Orthorhombic KNa3O2 from first principles

KNa3O2 was built from Li2O (Pnnm) by replacing Li by K, then replacing 75% of the K by Na in an ordered pattern.

HSE06: hybrid DFT (VASP), gave the structure
r2SCAN: meta-GGA DFT (VASP), relaxed for itself
MACE-MPA-0: machine-learned potential, relaxed for itself

Computing times, on virtual CPUs of a shared AMD EPYC server
Method | k-points | One run
HSE06 (VASP) | 3×3×3 | 7.5 min on 16 CPUs
r2SCAN (VASP) | 4×4×4 | 3.8 min on 2 CPUs
r2SCAN+D3(BJ) (VASP) | 4×4×4 | 11 min on 1 CPU
LMBJ (VASP) | 4×4×4 | 13 min on 1 CPU
PBE0 (VASP) | 3×3×3 | 9.6 min on 16 CPUs
MACE-MPA-0 | n/a | under 1 s on 1 CPU
One run is the wall time to compute the 12-atom cell from scratch, at fixed geometry with those k-points, plus any analysis of its bands, orbitals and charges, which differs between methods. Semilocal runs correct the energies, forces and stresses of HSE06 (VASP) and PBE0 (VASP) for a coarse k-mesh, and a single run's time leaves them out.

The HSE06 k-mesh is coarse, which can put its gap about 0.05 eV off.

{"space_group": "Imma (No. 74)", "abc_angstrom": [7.332, 7.399, 8.199], "angles": [90, 90, 90], "sites": [["Na", "4e", 0, 0.25, 0.3229], ["K", "4e", 0, 0.25, 0.7078], ["Na", "8f", 0.19, 0, 0], ["O", "4e", 0, 0.25, 0.0357], ["O", "4b", 0, 0, 0.5]]}

Property | Method and value
Band gap (eV) | HSE06 gives 2.24, r2SCAN gives 1.36
Formation energy (eV/atom) | HSE06 gives −1.094, r2SCAN gives −1.256, MACE-MPA-0 gives −1.204
Volume per atom (Å³) | HSE06 gives 18.53, r2SCAN gives 18.34, MACE-MPA-0 gives 19.25
Bulk modulus (GPa) | MACE-MPA-0 gives 30
Harmonic-mean electron mass (m_e) | r2SCAN gives 0.367

In HSE06 the valence edge is mainly O p; the conduction edge is mainly Na s and O s. LMBJ in the program VASP disagrees on the band gap, giving 4.97 eV. PBE0 typically makes a semiconductor's gap 0.5 eV too wide. The hybrid PBE0 in the program VASP disagrees on the band gap, giving 2.92 eV.

At 0 K, MACE-MPA-0 finds no imaginary vibration at the zone centre. Its HSE06 energy of mixing from K2O and Na2O in the P42/mnm structure is +27 meV/atom.